Relaxed structures: HfSe2

Shear strain was applied to HfSe2 between [1-100] and [0001]. The strain is the decrease of the right angle between them, in hundredths of a radian. Only the atoms relaxed in the strained cells.

HfSe2 (P-3m1), relaxed in optB86b-vdW (VASP):
{"group": "P-3m1", "cell": {"a": 3.734, "c": 6.176}, "sites": [["Hf", "1a", 0, 0, 0], ["Se", "2d", "1/3", "2/3", 0.2561]]}

HfSe2 (P-3m1), +1.5% shear strain between [1-100] and [0001], relaxed in HSE06+D3 (VASP):
{"group": "C2/m", "cell": {"a": 6.473, "b": 3.737, "c": 6.336, "beta": 90.86}, "sites": [["Hf", "2a", 0, 0, 0], ["Se", "4i", 0.1702, 0.5, 0.2455]]}

HfSe2 (P-3m1), +1.5% shear strain between [1-100] and [0001], relaxed in rVV10 (our DFT code):
{"group": "C2/m", "cell": {"a": 6.575, "b": 3.796, "c": 6.198, "beta": 90.86}, "sites": [["Hf", "2a", 0, 0, 0], ["Se", "4i", 0.1701, 0.5, 0.256]]}

HfSe2 (P-3m1), +1.5% shear strain between [1-100] and [0001], relaxed in r2SCAN+D3(BJ) (our DFT code):
{"group": "C2/m", "cell": {"a": 6.499, "b": 3.752, "c": 6.208, "beta": 90.86}, "sites": [["Hf", "2a", 0, 0, 0], ["Se", "4i", 0.1701, 0.5, 0.2507]]}

HfSe2 (P-3m1), +1.5% shear strain between [1-100] and [0001], relaxed in optB86b-vdW (VASP):
{"group": "C2/m", "cell": {"a": 6.468, "b": 3.734, "c": 6.176, "beta": 90.86}, "sites": [["Hf", "2a", 0, 0, 0], ["Se", "4i", 0.1701, 0.5, 0.2561]]}

HfSe2 (P-3m1), +1.5% shear strain between [1-100] and [0001], relaxed in LDA (SIESTA):
{"group": "C2/m", "cell": {"a": 6.382, "b": 3.684, "c": 5.961, "beta": 90.86}, "sites": [["Hf", "2a", 0, 0, 0], ["Se", "4i", 0.1701, 0.5, 0.2627]]}

HfSe2 (P-3m1), +3% shear strain between [1-100] and [0001], relaxed in HSE06+D3 (VASP):
{"group": "C2/m", "cell": {"a": 6.474, "b": 3.737, "c": 6.336, "beta": 91.72}, "sites": [["Hf", "2a", 0, 0, 0], ["Se", "4i", 0.1737, 0.5, 0.2456]]}

HfSe2 (P-3m1), +3% shear strain between [1-100] and [0001], relaxed in rVV10 (our DFT code):
{"group": "C2/m", "cell": {"a": 6.576, "b": 3.796, "c": 6.199, "beta": 91.72}, "sites": [["Hf", "2a", 0, 0, 0], ["Se", "4i", 0.1735, 0.5, 0.256]]}

HfSe2 (P-3m1), +3% shear strain between [1-100] and [0001], relaxed in r2SCAN+D3(BJ) (our DFT code):
{"group": "C2/m", "cell": {"a": 6.5, "b": 3.752, "c": 6.208, "beta": 91.72}, "sites": [["Hf", "2a", 0, 0, 0], ["Se", "4i", 0.1735, 0.5, 0.2507]]}

HfSe2 (P-3m1), +3% shear strain between [1-100] and [0001], relaxed in optB86b-vdW (VASP):
{"group": "C2/m", "cell": {"a": 6.469, "b": 3.734, "c": 6.176, "beta": 91.72}, "sites": [["Hf", "2a", 0, 0, 0], ["Se", "4i", 0.1736, 0.5, 0.2561]]}

HfSe2 (P-3m1), +3% shear strain between [1-100] and [0001], relaxed in LDA (SIESTA):
{"group": "C2/m", "cell": {"a": 6.382, "b": 3.684, "c": 5.962, "beta": 91.72}, "sites": [["Hf", "2a", 0, 0, 0], ["Se", "4i", 0.1736, 0.5, 0.2627]]}

HfSe2 (P-3m1), +4.5% shear strain between [1-100] and [0001], relaxed in HSE06+D3 (VASP):
{"group": "C2/m", "cell": {"a": 6.475, "b": 3.737, "c": 6.337, "beta": 92.58}, "sites": [["Hf", "2a", 0, 0, 0], ["Se", "4i", 0.1773, 0.5, 0.2456]]}

HfSe2 (P-3m1), +4.5% shear strain between [1-100] and [0001], relaxed in rVV10 (our DFT code):
{"group": "C2/m", "cell": {"a": 6.577, "b": 3.796, "c": 6.2, "beta": 92.58}, "sites": [["Hf", "2a", 0, 0, 0], ["Se", "4i", 0.177, 0.5, 0.256]]}

HfSe2 (P-3m1), +4.5% shear strain between [1-100] and [0001], relaxed in r2SCAN+D3(BJ) (our DFT code):
{"group": "C2/m", "cell": {"a": 6.501, "b": 3.752, "c": 6.209, "beta": 92.58}, "sites": [["Hf", "2a", 0, 0, 0], ["Se", "4i", 0.177, 0.5, 0.2507]]}

HfSe2 (P-3m1), +4.5% shear strain between [1-100] and [0001], relaxed in optB86b-vdW (VASP):
{"group": "C2/m", "cell": {"a": 6.47, "b": 3.734, "c": 6.177, "beta": 92.58}, "sites": [["Hf", "2a", 0, 0, 0], ["Se", "4i", 0.1772, 0.5, 0.2561]]}

HfSe2 (P-3m1), +4.5% shear strain between [1-100] and [0001], relaxed in LDA (SIESTA):
{"group": "C2/m", "cell": {"a": 6.383, "b": 3.684, "c": 5.963, "beta": 92.58}, "sites": [["Hf", "2a", 0, 0, 0], ["Se", "4i", 0.1771, 0.5, 0.2627]]}
